Zr3TiMoC4 (Cm)

Zr3TiMoC4 was modelled from Ti4MoC4 (I4/m) by replacing 75% of the Ti by Zr in an ordered pattern.

How was it computed?
Structure relaxed by r2SCAN in the program VASP. Relaxed separately: PBEsol (Quantum ESPRESSO) and the machine-learned potential MACE-MPA-0.

Computing times, on virtual CPUs of a shared Intel Xeon server
Method | k-points | One run
r2SCAN (VASP) | 9×9×9 | not given
r2SCAN (GPAW) | 9×9×9 | 9.9 min on 8 CPUs
PBEsol (Quantum ESPRESSO) | 9×9×9 | not given
MACE-MPA-0 | n/a | under 1 s on 1 CPU
PBEsol+DMFT (w2dynamics) | 8×8×8 | not given
One run is the wall time to compute the 9-atom cell from scratch, at fixed geometry with those k-points, plus any analysis of its bands, orbitals and charges, which differs between methods. DMFT's k-points and times are for primitive cells, which can have fewer atoms, and one run covers its bands and all the iterations of its loop.

The formation energy's elemental references include diamond-cubic C. The density of states is a broadened average over interpolated bands, and can be 20% or more from the value at the Fermi level itself. The k-mesh alone can make changes of about 3% in the density of states, so its trend here is hardly resolved.

Where are the atoms?
The crystal is monoclinic (Cm). Its primitive cell in fractional coordinates:
a, b, c = 5.53, 5.53, 5.567 Å; α, β, γ = 100.84°, 99.59°, 130°
C 0.087 0.7083 0.7953
C 0.9042 0.2969 0.2011
C 0.2902 0.092 0.3822
C 0.7111 0.8988 0.6099
Zr 0.1941 0.3922 0.5862
Zr 0.6042 0.1973 0.8014
Zr 0.3947 0.8028 0.1975
Ti 0.8155 0.6116 0.427
Mo 0.9991 0.0001 0.9992

What does the calculation predict?
Method | Formation energy (eV/atom) | Volume per atom (Å³) | Bulk modulus (GPa) | Density of states within 0.4 eV of E_F (states/eV per atom)
r2SCAN | −0.801 | 13.15 | n/a | 0.42
PBEsol | −0.714 | 12.78 | n/a | 0.44
MACE-MPA-0 | −0.685 | 13.20 | 205 | n/a

It has no band gap in r2SCAN, and the states at the Fermi level are mainly Mo d and Zr d. Dynamical mean-field theory (PBEsol+DMFT in w2dynamics; U = 3.2 eV and J = 0.53 eV on Mo d; U = 3.7 eV and J = 0.57 eV on Ti d) describes the paramagnet at 600 K. Such results depend on U and J. The paramagnet is a Fermi liquid. It has a mass enhancement of 1.1 and no large unscreened d moment.

What is known of its stability?
At 0 K, MACE-MPA-0 finds no imaginary vibration in a supercell of 72 atoms. Its r2SCAN energy of mixing from Ti4MoC4 and Zr4MoC4 in the I4/m structure is +34 meV/atom.